Triclinic Rh4Al9In3 from first principles

This crystal was modelled from RhIn3 (P42/mnm) by relaxing it anew from a structure of space group Pnma, then replacing 75% of the In by Al in an ordered pattern.

How was it computed?
VASP relaxed the cell in PBEsol, with PBE PAW potentials (Al, Rh_pv, In_d), a 450 eV cutoff, Gaussian smearing of 0.1 eV. A copy was also relaxed with the machine-learned potential PET-OMat-S.

Computing times, on virtual CPUs of a shared Intel Xeon server
Method | k-points | One run
PBEsol (VASP) | 5×4×6 | 3.1 min on 4 CPUs
PET-OMat-S | n/a | under 1 s on 1 CPU
One run is the wall time to compute the 16-atom cell from scratch, at fixed geometry with those k-points, plus any analysis of its bands, orbitals and charges, which differs between methods.

The density of states is a broadened average over interpolated bands, and can be 20% or more from the value at the Fermi level itself.

What does the calculation predict?
Formation energy (eV/atom): PBEsol gives −0.484, PET-OMat-S gives −0.468
Volume per atom (Å³): PBEsol gives 16.84, PET-OMat-S gives 17.36
Bulk modulus (GPa): PET-OMat-S gives 109
Density of states within 0.4 eV of E_F (states/eV per atom): PBEsol gives 0.32

It has no band gap in PBEsol. OptPBE-vdW in the program VASP has no result, as its relaxation didn't settle in 14 steps. r2SCAN in the program VASP has no result, as its relaxation didn't settle in 14 steps.

What is known of its stability?
At 0 K, PET-OMat-S finds no imaginary vibration in a supercell of 32 atoms. Its PBEsol energy of mixing from RhIn3 and RhAl3 in the Pnma structure is +72 meV/atom.

Where are the atoms?
The crystal is triclinic (P1). Its primitive cell in POSCAR format:
Rh4Al9In3
1.0
7.0807 0.0015 0.0534
0.0019 7.951 0.0918
0.0376 0.0583 4.7866
Rh Al In
4 9 3
Direct
0.1342 0.2622 0.0491
0.8762 0.7468 0.9417
0.3656 0.7432 0.576
0.6298 0.2509 0.4384
0.4878 0.2641 0.9235
0.5058 0.7435 0.08
0.0209 0.7453 0.4228
0.9866 0.2583 0.5735
0.1686 0.562 0.8931
0.8407 0.4389 0.1115
0.3273 0.4393 0.394
0.6609 0.9367 0.6207
0.1665 0.9342 0.8879
0.6819 0.5598 0.6034
0.3229 0.0555 0.3814
0.8244 0.0591 0.1029